Cubic La2FeScSe6 from first principles

La2FeScSe6 was derived from La2FeAlO6 (Fm-3m; itself made from LaAlO3 by substitution) by replacing O by Se, then replacing Al by Sc.

VASP relaxed the cell in PBEsol, with PBE PAW potentials (Sc_sv, Fe, Se, La), a 450 eV cutoff, Gaussian smearing of 0.1 eV. A copy was also relaxed with the machine-learned potential MACE-MPA-0.

Computing times, on virtual CPUs of a shared Intel Xeon server
Method | k-points | One run
PBEsol (VASP) | 6×6×6 | 3.9 min on 2 CPUs
r2SCAN (VASP) | 6×6×6 | 2 h on 1 CPU
MACE-MPA-0 | n/a | under 1 s on 1 CPU
One run is the wall time to compute the 10-atom cell from scratch, at fixed geometry with those k-points, plus any analysis of its bands, orbitals and charges, which differs between methods.

A machine-learned potential finds that this structure, once disturbed, distorts and gains at least 178 meV per atom. In a related crystal, the spin moment per atom still moved on a denser k-mesh. The density of states is a broadened average over interpolated bands, and can be 20% or more from the value at the Fermi level itself. The spins were started parallel, and another order may lie lower.

data_La2FeScSe6
_symmetry_space_group_name_H-M 'Fm-3m'
_symmetry_Int_Tables_number 225
_cell_length_a 9.697
_cell_length_b 9.697
_cell_length_c 9.697
_cell_angle_alpha 90
_cell_angle_beta 90
_cell_angle_gamma 90
loop_
_atom_site_label
_atom_site_fract_x
_atom_site_fract_y
_atom_site_fract_z
Se1 0 0 0.2387
Sc1 0 0 0.5
Fe1 0 0 0
La1 0.25 0.25 0.25

At 0 K, MACE-MPA-0 finds it unstable, with imaginary vibration at the zone centre (down to 108i cm⁻¹).

Property | Method and value
Formation energy (eV/atom) | PBEsol gives −1.216, MACE-MPA-0 gives −1.161
Spin moment per atom (μB) | PBEsol gives 0.09
Volume per atom (Å³) | PBEsol gives 22.80, MACE-MPA-0 gives 23.77
Density of states at E_F (states/eV per atom) | PBEsol gives 0.57

It has no band gap in PBEsol, and the states at the Fermi level are mainly Fe d and Se p.